Trigonal Au3CuSn3 from first principles

This crystal was derived from Au3AgSn3 (R-3) by replacing Ag by Cu.

How was it computed?
The geometry is from r2SCAN (500 eV cutoff) under symmetry constraints. Values from the hybrid HSE06, PBEsol and the machine-learned potential PET-OMat-S follow a separate relaxation.

Computing times, on virtual CPUs of a shared AMD EPYC server
Method | k-points | One run
r2SCAN | 5×5×5 | 96 s on 1 CPU
PBEsol | 5×5×5 | 67 s on 1 CPU
r2SCAN+SOC | 5×5×5 | 59 s on 6 CPUs
HSE06 | 5×5×5 | 56 s on 12 CPUs
HSEsol | 5×5×5 | 48 s on 12 CPUs
PET-OMat-S | n/a | under 1 s on 1 CPU
One run is the wall time to compute the 14-atom cell from scratch, at fixed geometry with those k-points, plus any analysis of its bands, orbitals and charges, which differs between methods.

r2SCAN: This metal's shear constants change too much with the k-mesh or smearing to give. HSE06 tends to make a metal's bands too wide and its moments too large, so a GGA is often nearer to measurement. The density of states is a broadened average over interpolated bands, and can be 20% or more from the value at the Fermi level itself.

Where are the atoms?
data_Au3CuSn3
_symmetry_space_group_name_H-M 'R-3'
_symmetry_Int_Tables_number 148
_cell_length_a 7.892
_cell_length_b 7.892
_cell_length_c 17.228
_cell_angle_alpha 90
_cell_angle_beta 90
_cell_angle_gamma 120
loop_
_atom_site_label
_atom_site_fract_x
_atom_site_fract_y
_atom_site_fract_z
Cu1 0 0 0.1526
Sn1 0.042 0.3961 0.2658
Au1 0.3592 0.0596 0.0993

What does the calculation predict?
Property | r2SCAN | HSE06 | PBEsol | PET-OMat-S
Formation energy (eV/atom) | −0.010 | −0.029 | −0.070 | −0.073
Volume per atom (Å³) | 22.13 | 22.14 | 21.41 | 22.96
Bulk modulus (GPa) | 63 | n/a | 48 | 50
Density of states within 0.4 eV of E_F (states/eV per atom) | 0.33 | 0.29 | 0.34 | n/a

It has no band gap in r2SCAN. It has none in HSE06 or HSEsol either.

What is known of its stability?
At 0 K, PBEsol finds no imaginary vibration at the zone centre.